Relaxed structures: Sn3PO4F3

In Sn3PO4F3, every P atom was replaced by N, As or Sb. Each began in the structure of Sn3PO4F3, and the atoms and the lattice relaxed within its symmetry.

Sn3PO4F3 (R3), relaxed in vdW-DF2 (VASP):
{"group": "R3", "cell": {"a": 12.245, "c": 4.765}, "sites": [["F", "9b", 0.0653, 0.474, 0.2996], ["O", "3a", 0, 0, 0.498], ["O", "9b", 0.1404, 0.0751, 0.0705], ["P", "3a", 0, 0, 0.1663], ["Sn", "9b", 0.2146, 0.7837, 0.33]]}

Sn3PO4F3 (R3), relaxed in r2SCAN+rVV10 (our DFT code):
{"group": "R3", "cell": {"a": 11.724, "c": 4.593}, "sites": [["F", "9b", 0.0659, 0.4662, 0.2875], ["O", "3a", 0, 0, 0.5105], ["O", "9b", 0.1442, 0.0651, 0.0726], ["P", "3a", 0, 0, 0.1713], ["Sn", "9b", 0.2073, 0.7816, 0.3342]]}

Sn3PO4F3 (R3), relaxed in WC (SIESTA):
{"group": "R3", "cell": {"a": 11.619, "c": 4.61}, "sites": [["F", "9b", 0.0701, 0.4767, 0.2954], ["O", "3a", 0, 0, 0.5173], ["O", "9b", 0.1472, 0.0906, 0.0804], ["P", "3a", 0, 0, 0.1712], ["Sn", "9b", 0.2025, 0.7748, 0.3162]]}

Sn3NO4F3 (R3), unstable to distortion according to a learned potential, relaxed in vdW-DF2 (VASP):
{"group": "R3", "cell": {"a": 11.537, "c": 5.427}, "sites": [["F", "9b", 0.0566, 0.4762, 0.2755], ["N", "3a", 0, 0, 0.1165], ["O", "3a", 0, 0, 0.6243], ["O", "9b", 0.1285, 0.068, 0.1158], ["Sn", "9b", 0.2177, 0.1116, 0.6166]]}

Sn3NO4F3 (R3), unstable to distortion according to a learned potential, relaxed in r2SCAN+rVV10 (our DFT code):
{"group": "R3", "cell": {"a": 11.093, "c": 5.124}, "sites": [["F", "9b", 0.0585, 0.4705, 0.2968], ["N", "3a", 0, 0, 0.0958], ["O", "3a", 0, 0, 0.6058], ["O", "9b", 0.1305, 0.0635, 0.0936], ["Sn", "9b", 0.216, 0.7693, 0.2973]]}

Sn3NO4F3 (R3), unstable to distortion according to a learned potential, relaxed in WC (SIESTA):
{"group": "R3", "cell": {"a": 11.144, "c": 5.144}, "sites": [["F", "9b", 0.0606, 0.4785, 0.2829], ["N", "3a", 0, 0, 0.1093], ["O", "3a", 0, 0, 0.6161], ["O", "9b", 0.1314, 0.0806, 0.1083], ["Sn", "9b", 0.2116, 0.7652, 0.2885]]}

Sn3AsO4F3 (R3), relaxed in vdW-DF2 (VASP):
{"group": "R3", "cell": {"a": 12.44, "c": 4.876}, "sites": [["As", "3a", 0, 0, 0.1696], ["F", "9b", 0.0679, 0.4716, 0.2825], ["O", "3a", 0, 0, 0.5309], ["O", "9b", 0.1557, 0.083, 0.0739], ["Sn", "9b", 0.2129, 0.7862, 0.3316]]}

Sn3AsO4F3 (R3), relaxed in r2SCAN+rVV10 (our DFT code):
{"group": "R3", "cell": {"a": 11.903, "c": 4.684}, "sites": [["As", "3a", 0, 0, 0.1746], ["F", "9b", 0.0631, 0.2655, 0.6043], ["O", "3a", 0, 0, 0.5388], ["O", "9b", 0.1563, 0.0659, 0.0753], ["Sn", "9b", 0.2071, 0.7842, 0.3375]]}

Sn3AsO4F3 (R3), relaxed in WC (SIESTA):
{"group": "R3", "cell": {"a": 11.844, "c": 4.673}, "sites": [["As", "3a", 0, 0, 0.1751], ["F", "9b", 0.0683, 0.26, 0.6062], ["O", "3a", 0, 0, 0.5528], ["O", "9b", 0.162, 0.0939, 0.0885], ["Sn", "9b", 0.2021, 0.7767, 0.3176]]}

Sn3SbO4F3 (R3), unstable to distortion according to a learned potential, relaxed in vdW-DF2 (VASP):
{"group": "R3", "cell": {"a": 13.56, "c": 4.034}, "sites": [["F", "9b", 0.0487, 0.2567, 0.6389], ["O", "3a", 0, 0, 0.588], ["O", "9b", 0.167, 0.0968, 0.0934], ["Sb", "3a", 0, 0, 0.0886], ["Sn", "9b", 0.1956, 0.3965, 0.297]]}

Sn3SbO4F3 (R3), unstable to distortion according to a learned potential, relaxed in r2SCAN+rVV10 (our DFT code):
{"group": "R3", "cell": {"a": 12.896, "c": 3.911}, "sites": [["F", "9b", 0.0434, 0.2556, 0.6258], ["O", "3a", 0, 0, 0.5911], ["O", "9b", 0.1707, 0.092, 0.097], ["Sb", "3a", 0, 0, 0.0916], ["Sn", "9b", 0.1929, 0.8019, 0.3046]]}

Sn3SbO4F3 (R3), unstable to distortion according to a learned potential, relaxed in WC (SIESTA):
{"group": "R3", "cell": {"a": 12.768, "c": 4.013}, "sites": [["F", "9b", 0.0487, 0.2534, 0.6391], ["O", "3a", 0, 0, 0.5913], ["O", "9b", 0.1743, 0.1079, 0.0982], ["Sb", "3a", 0, 0, 0.0912], ["Sn", "9b", 0.1907, 0.799, 0.2901]]}

Sn3AsO4F3 (R3), held on the lattice of Sn3PO4F3, relaxed in vdW-DF2 (VASP):
{"group": "R3", "cell": {"a": 12.249, "c": 4.765}, "sites": [["As", "3a", 0, 0, 0.1686], ["F", "9b", 0.0687, 0.2639, 0.62], ["O", "3a", 0, 0, 0.5376], ["O", "9b", 0.1578, 0.0927, 0.0753], ["Sn", "9b", 0.2067, 0.7842, 0.3241]]}

Sn3AsO4F3 (R3), held on the lattice of Sn3PO4F3, relaxed in r2SCAN+rVV10 (our DFT code):
{"group": "R3", "cell": {"a": 11.722, "c": 4.593}, "sites": [["As", "3a", 0, 0, 0.1748], ["F", "9b", 0.0617, 0.2632, 0.6063], ["O", "3a", 0, 0, 0.5459], ["O", "9b", 0.1596, 0.0756, 0.0781], ["Sn", "9b", 0.2009, 0.7818, 0.3302]]}

Sn3AsO4F3 (R3), held on the lattice of Sn3PO4F3, relaxed in WC (SIESTA):
{"group": "R3", "cell": {"a": 11.619, "c": 4.61}, "sites": [["As", "3a", 0, 0, 0.1741], ["F", "9b", 0.0662, 0.259, 0.6101], ["O", "3a", 0, 0, 0.5561], ["O", "9b", 0.1638, 0.1049, 0.0884], ["Sn", "9b", 0.1948, 0.7739, 0.3129]]}
